Relaxed structures: Cs2Zn2SbP

The P and Sb atoms of Cs2Zn2SbP were arranged in different patterns on the sites that they share. All patterns used one cell of 24 atoms with 8 of these sites, and the atoms and the lattice relaxed.

Cs2Zn2SbP (P-6m2), P-6m2 order with 0% unlike pairs, relaxed in r2SCAN (VASP):
{"group": "P-6m2", "cell": {"a": 4.363, "c": 11.892}, "sites": [["Cs", "2h", "1/3", "2/3", 0.2401], ["P", "1e", "2/3", "1/3", 0], ["Sb", "1b", 0, 0, 0.5], ["Zn", "1a", 0, 0, 0], ["Zn", "1f", "2/3", "1/3", 0.5]]}

Cs2Zn2SbP (P-6m2), P-6m2 order with 0% unlike pairs, relaxed in PBEsol (VASP):
{"group": "P-6m2", "cell": {"a": 4.341, "c": 11.641}, "sites": [["Cs", "2h", "1/3", "2/3", 0.2384], ["P", "1e", "2/3", "1/3", 0], ["Sb", "1b", 0, 0, 0.5], ["Zn", "1a", 0, 0, 0], ["Zn", "1f", "2/3", "1/3", 0.5]]}

Cs2Zn2SbP (Pmma), relaxed in r2SCAN (VASP):
{"group": "Pmma", "cell": {"a": 11.995, "b": 4.316, "c": 7.521}, "sites": [["Cs", "2a", 0, 0, 0], ["Cs", "2d", 0, 0.5, 0.5], ["P", "2e", 0.25, 0, 0.6703], ["Sb", "2f", 0.25, 0.5, 0.1674], ["Zn", "2e", 0.25, 0, 0.3605], ["Zn", "2f", 0.25, 0.5, 0.8123]]}

Cs2Zn2SbP (Pmma), relaxed in PBEsol (VASP):
{"group": "Pmma", "cell": {"a": 11.734, "b": 4.29, "c": 7.474}, "sites": [["Cs", "2a", 0, 0, 0], ["Cs", "2d", 0, 0.5, 0.5], ["P", "2e", 0.25, 0, 0.6696], ["Sb", "2f", 0.25, 0.5, 0.1658], ["Zn", "2e", 0.25, 0, 0.3591], ["Zn", "2f", 0.25, 0.5, 0.8113]]}

Cs2Zn2SbP (Pmmn), relaxed in r2SCAN (VASP):
{"group": "Pmmn", "origin": 2, "cell": {"a": 4.318, "b": 11.964, "c": 7.516}, "sites": [["Cs", "4e", 0.25, 0.5005, 0.2402], ["P", "2b", 0.25, 0.75, 0.9205], ["Sb", "2a", 0.25, 0.25, 0.5822], ["Zn", "2a", 0.25, 0.25, 0.9373], ["Zn", "2b", 0.25, 0.75, 0.6105]]}

Cs2Zn2SbP (Pmmn), relaxed in PBEsol (VASP):
{"group": "Pmmn", "origin": 2, "cell": {"a": 4.292, "b": 11.706, "c": 7.47}, "sites": [["Cs", "4e", 0.25, 0.5004, 0.2405], ["P", "2b", 0.25, 0.75, 0.9203], ["Sb", "2a", 0.25, 0.25, 0.5833], ["Zn", "2a", 0.25, 0.25, 0.9378], ["Zn", "2b", 0.25, 0.75, 0.6096]]}

Cs2Zn2SbP (P-6m2), P-6m2 order with 50% unlike pairs, relaxed in r2SCAN (VASP):
{"group": "P-6m2", "cell": {"a": 8.675, "c": 11.944}, "sites": [["Cs", "2h", "1/3", "2/3", 0.2542], ["Cs", "6n", 0.3236, 0.1618, 0.2549], ["P", "1a", 0, 0, 0], ["P", "3k", 0.1675, 0.3349, 0.5], ["Sb", "1f", "2/3", "1/3", 0.5], ["Sb", "3j", 0.0032, 0.5016, 0], ["Zn", "1b", 0, 0, 0.5], ["Zn", "1e", "2/3", "1/3", 0], ["Zn", "3j", 0.1544, 0.3088, 0], ["Zn", "3k", 0.0228, 0.5114, 0.5]]}

Cs2Zn2SbP (P-6m2), P-6m2 order with 50% unlike pairs, relaxed in PBEsol (VASP):
{"group": "P-6m2", "cell": {"a": 8.622, "c": 11.687}, "sites": [["Cs", "2h", "1/3", "2/3", 0.2543], ["Cs", "6n", 0.3238, 0.1619, 0.2549], ["P", "1a", 0, 0, 0], ["P", "3k", 0.1672, 0.3344, 0.5], ["Sb", "1f", "2/3", "1/3", 0.5], ["Sb", "3j", 0.0037, 0.5018, 0], ["Zn", "1b", 0, 0, 0.5], ["Zn", "1e", "2/3", "1/3", 0], ["Zn", "3j", 0.1546, 0.3091, 0], ["Zn", "3k", 0.0227, 0.5114, 0.5]]}
